Magnetic moments of NaYMn6O8 (R3)

The starting structure is that of NaYPd6O8 (Pm-3), with Pd replaced by Mn.

Method
VASP relaxed the atoms and the lattice in PBE+U, with PBE PAW potentials (O, Na_pv, Mn_pv, Y_sv), a 520 eV cutoff, Gaussian smearing of 0.05 eV, U = 3.9 eV on Mn d and 4×4×4 k-points along the computed cell's own vectors. r2SCAN was run once at that geometry, with no U, from the same starting spins. The spins are collinear and spin–orbit coupling is left out, so no moment has an orbital part. An atom's moment is the part within a sphere round it, so the atoms' moments needn't add up to the cell's. In a test, such moments on V to Ni lay typically 0.2 to 0.4 μB from measured ordered moments. In a test, a search of spin orders like the one below ended with antiparallel spins for three in four known antiferromagnets, and with parallel ones for seven in eight ferromagnets.

Computing times, on virtual CPUs of a shared server
Method | k-points | Work | Runs | Total CPU time
PBE+U (VASP) | 4×4×4 | 1 cell of 16 atoms, relaxed | 23 | 2.9 h
r2SCAN (VASP) | 4×4×4 | 1 cell of 16 atoms, fixed geometry | 1 | 23 min
A total includes any relaxation, mostly from another method's geometry, and further runs for band edges, spin states, other properties or references, whose cells and meshes can differ.

A machine-learned potential finds that the relaxed structure, once disturbed, distorts and gains about 24 meV per atom or more. The PBE+U formation energy is against the pure elements, each relaxed by the same method but with no U on Mn. It includes the fitted corrections of Wang et al. (2021) that the Materials Project uses: −0.687 eV for each O and −1.668 eV for each Mn. In a test on known compounds, such values lay typically 0.05 eV per atom from measured enthalpies, and over 0.18 in one case of ten. It doesn't show whether the crystal is stable against other compounds.

Results
Property | Method and value
Net spin moment of the 16-atom cell | PBE+U gives 0.00 μB, r2SCAN gives 0.00 μB
Formation energy | PBE+U gives −2.026 eV/atom
Volume | PBE+U gives 12.93 Å³ per atom

In PBE+U the state given has antiparallel spins that cancel, and a gap at the computed k-points. Its spins started with sizes of 5 μB on Mn. The crystal was first relaxed from a start with parallel spins, and two other patterns of signs were then tried at that geometry. The lower lay 132 meV per atom of Mn below the first state, so it was relaxed in its turn and is the one given. The first had parallel spins, with a net moment of 28.55 μB for this cell. An order that wasn't tried may lie lower. The relaxation kept the symmetry of the atoms and their starting spins. Any distortions of under 0.02 Å were then averaged out. The crystal started in the space group Pm-3 and ended in R3. That change may belong to this one state at 0 K, and need not be seen in a sample.

Structure
The crystal is trigonal (R3). Its 16-atom cell in POSCAR format:
NaYMn6O8
1.0
5.9147 -0.0745 -0.0745
-0.0745 5.9147 -0.0745
-0.0745 -0.0745 5.9147
O Na Mn Y
8 1 6 1
Direct
0.2658 0.2658 0.2658
0.7769 0.7769 0.7769
0.7399 0.7275 0.2603
0.7275 0.2603 0.7399
0.2116 0.2237 0.7843
0.2237 0.7843 0.2116
0.2603 0.7399 0.7275
0.7843 0.2116 0.2237
0.5045 0.5045 0.5045
0.2581 0.0049 0.5025
0.7432 0.9968 0.4986
0.5025 0.2581 0.0049
0.4986 0.7432 0.9968
0.0049 0.5025 0.2581
0.9968 0.4986 0.7432
0.0013 0.0013 0.0013

Spin moments in μB, in the same order of atoms:
PBE+U: 0.01 −0.02 0.00 0.00 0.01 0.01 0.00 0.01 0.00 4.48 −4.48 4.48 −4.48 4.48 −4.48 0.00
r2SCAN: 0.04 −0.05 −0.01 −0.01 0.02 0.02 −0.01 0.02 0.00 4.29 −4.28 4.29 −4.28 4.29 −4.28 0.00